Relaxed structures: SnS2

Sheets with different numbers of (0001) layers were taken from layered SnS2, stacked as in the bulk. Each sheet stands free in vacuum, and its atoms and in-plane lattice relaxed.

SnS2 (P-3m1), relaxed in optB88-vdW (CP2K):
{"group": "P-3m1", "cell": {"a": 3.754, "c": 5.777}, "sites": [["S", "2d", "1/3", "2/3", 0.2577], ["Sn", "1a", 0, 0, 0]]}

A sheet of SnS2 (P-3m1), 1 layer, relaxed in r2SCAN+D3(BJ) (VASP):
3
Lattice="3.6562 0 0 -1.8281 3.1664 0 0 0 15.9664" pbc="T T F"
S 1.828 1.055 6.518
Sn 0 0 7.983
S 0 2.111 9.449

A sheet of SnS2 (P-3m1), 1 layer, relaxed in rev-vdW-DF2 (VASP):
3
Lattice="3.6752 0 0 -1.8376 3.1828 0 0 0 15.9664" pbc="T T F"
S 1.838 1.061 6.498
Sn 0 0 7.983
S 0 2.122 9.469

A sheet of SnS2 (P-3m1), 1 layer, relaxed in optB88-vdW (CP2K):
3
Lattice="3.7313 0 0 -1.8657 3.2314 0 0 0 15.9664" pbc="T T F"
S 1.866 1.077 6.488
Sn 0 0 7.983
S 0 2.154 9.478

A sheet of SnS2 (P-3m1), 2 layers, relaxed in r2SCAN+D3(BJ) (VASP):
6
Lattice="3.6573 0 0 -1.8287 3.1673 0 0 0 21.8292" pbc="T T F"
S 1.829 1.056 6.47
Sn 0 0 7.934
S 0 2.112 9.397
S 1.829 1.056 12.432
Sn 0 0 13.895
S 0 2.112 15.36

A sheet of SnS2 (P-3m1), 2 layers, relaxed in rev-vdW-DF2 (VASP):
6
Lattice="3.681 0 0 -1.8405 3.1878 0 0 0 21.8292" pbc="T T F"
S 1.84 1.063 6.492
Sn 0 0 7.976
S 0 2.125 9.461
S 1.84 1.063 12.368
Sn 0 0 13.853
S 0 2.125 15.337

A sheet of SnS2 (P-3m1), 2 layers, relaxed in optB88-vdW (CP2K):
6
Lattice="3.742 0 0 -1.871 3.2407 0 0 0 21.8292" pbc="T T F"
S 1.871 1.08 6.528
Sn 0 0 8.02
S 0 2.16 9.513
S 1.871 1.08 12.316
Sn 0 0 13.809
S 0 2.16 15.301

A sheet of SnS2 (P-3m1), 4 layers, relaxed in r2SCAN+D3(BJ) (VASP):
12
Lattice="3.6572 0 0 -1.8286 3.1672 0 0 0 33.5548" pbc="T T F"
S 1.829 1.056 6.373
Sn 0 0 7.837
S 0 2.111 9.301
S 1.829 1.056 12.338
Sn 0 0 13.8
S 0 2.111 15.263
S 1.829 1.056 18.292
Sn 0 0 19.754
S 0 2.111 21.217
S 1.829 1.056 24.254
Sn 0 0 25.717
S 0 2.111 27.182

A sheet of SnS2 (P-3m1), 4 layers, relaxed in rev-vdW-DF2 (VASP):
12
Lattice="3.6849 0 0 -1.8425 3.1913 0 0 0 33.5548" pbc="T T F"
S 1.842 1.064 6.487
Sn 0 0 7.97
S 0 2.128 9.454
S 1.842 1.064 12.357
Sn 0 0 13.842
S 0 2.128 15.326
S 1.842 1.064 18.229
Sn 0 0 19.713
S 0 2.128 21.198
S 1.842 1.064 24.101
Sn 0 0 25.585
S 0 2.128 27.068

A sheet of SnS2 (P-3m1), 4 layers, relaxed in optB88-vdW (CP2K):
12
Lattice="3.7477 0 0 -1.8738 3.2456 0 0 0 33.5548" pbc="T T F"
S 1.874 1.082 6.608
Sn 0 0 8.099
S 0 2.164 9.589
S 1.874 1.082 12.391
Sn 0 0 13.881
S 0 2.164 15.372
S 1.874 1.082 18.183
Sn 0 0 19.674
S 0 2.164 21.164
S 1.874 1.082 23.966
Sn 0 0 25.456
S 0 2.164 26.947
